LaAlGeN2O2 (P3m1)

This crystal was built from LaYCN2O2 (P3m1) by replacing C by Ge, then replacing Y by Lu, then replacing Lu by Al.

How was it computed?
The geometry is from PBEsol (VASP, 520 eV cutoff) under symmetry constraints. Single-point runs followed with the hybrid HSE06 (VASP). Values from the machine-learned potential MACE-MPA-0 follow a separate relaxation.

Computing times, on virtual CPUs of a shared Intel Xeon server
Method | k-points | One run
PBEsol (VASP) | 8×8×3 | 65 s on 1 CPU
r2SCAN (VASP) | 8×8×3 | 89 s on 2 CPUs
B3PW91 (VASP) | 4×4×2 | 2.3 min on 4 CPUs
HSE06 (VASP) | 4×4×2 | 2.4 min on 4 CPUs
MACE-MPA-0 | n/a | under 1 s on 1 CPU
One run is the wall time to compute the 7-atom cell from scratch, at fixed geometry with those k-points, plus any analysis of its bands, orbitals and charges, which differs between methods.

A machine-learned potential finds that this structure, once disturbed, distorts and gains at least 515 meV per atom.

Where are the atoms?
data_LaAlGeN2O2
_symmetry_space_group_name_H-M 'P3m1'
_symmetry_Int_Tables_number 156
_cell_length_a 3.629
_cell_length_b 3.629
_cell_length_c 8.844
_cell_angle_alpha 90
_cell_angle_beta 90
_cell_angle_gamma 120
loop_
_atom_site_label
_atom_site_fract_x
_atom_site_fract_y
_atom_site_fract_z
Ge1 0 0 0.661
N1 0 0 0.4693
N2 0 0 0.8531
O1 0.3333 0.6667 0.3008
O2 0.6667 0.3333 0.1255
Al1 0.6667 0.3333 0.3375
La1 0.3333 0.6667 0.0208

What is known of its stability?
At 0 K, PBEsol finds it unstable, with imaginary vibration at the zone centre (down to 143i cm⁻¹).

What does the calculation predict?
Property | Method and value
Band gap (eV) | PBEsol gives 0.84, HSE06 gives 1.83
Formation energy (eV/atom) | PBEsol gives −1.232, MACE-MPA-0 gives −1.280
Volume per atom (Å³) | PBEsol gives 14.41, MACE-MPA-0 gives 14.91
Harmonic-mean electron mass (m_e) | PBEsol gives 0.433

In PBEsol the gap is indirect; the valence edge is mainly O p and N p.